HfTa2SiC3 (R3m)

This crystal was derived from HfTa2VC3 (R3m; itself made from Ta4C3 by substitution) by replacing V by Si.

Method
r2SCAN: meta-GGA DFT (VASP), gave the structure
PBEsol: plane-wave DFT (VASP), relaxed for itself
RPA@r2SCAN: random-phase approximation (VASP), at the r2SCAN geometry
SevenNet-l3i5: machine-learned potential, relaxed for itself

Computing times, on virtual CPUs of a shared Intel Xeon server
Method | k-points | One run
r2SCAN (VASP) | 14×14×14 | 3.7 min on 4 CPUs
PBEsol (VASP) | 14×14×14 | 2.5 min on 2 CPUs
OFR2 (VASP) | 14×14×14 | 3.7 min on 2 CPUs
RPA@r2SCAN (VASP) | n/a | 2.4 h on 16 CPUs
SevenNet-l3i5 | n/a | under 1 s on 1 CPU
One run is the wall time to compute the 7-atom cell from scratch, at fixed geometry with those k-points, plus any analysis of its bands, orbitals and charges, which differs between methods. The RPA's time for a cell covers about twenty starts of its program, on the primitive cell and several k-meshes, which count as one run.

A machine-learned potential finds that this structure, once disturbed, distorts and gains at least 69 meV per atom. The formation energy's elemental references include diamond-cubic C. The RPA's numerical error is about 5 meV per atom in a crystal with a clear gap and 15 in one without, or at times three times that, so it doesn't resolve smaller differences. The density of states is a broadened average over interpolated bands, and can be 20% or more from the value at the Fermi level itself.

Properties
Property | r2SCAN | PBEsol | RPA@r2SCAN | SevenNet-l3i5
Formation energy (eV/atom) | −0.469 | −0.452 | −0.448 | −0.448
Volume per atom (Å³) | 12.10 | 11.88 | n/a | 12.14
Bulk modulus (GPa) | n/a | n/a | n/a | 211
Density of states at E_F (states/eV per atom) | 0.30 | 0.43 | n/a | n/a

It has no band gap in r2SCAN, and the states at the Fermi level are mainly Ta d and Hf d.

Stability
At 0 K, SevenNet-l3i5 finds no imaginary vibration in a supercell of 28 atoms.

Structure
The crystal is trigonal (R3m). Its primitive cell in extended XYZ format, in Å:
7
Lattice="-1.5512 -2.6867 0 -3.1024 0 0 1.5512 0.8956 -10.1657" pbc="T T T"
C -1.551 -0.896 -4.99
C 0 0 -0.39
C -3.102 -1.791 -7.628
Si -1.551 -0.896 -1.151
Hf -3.102 -1.791 -3.673
Ta -1.551 -0.896 -8.887
Ta 0 0 -6.268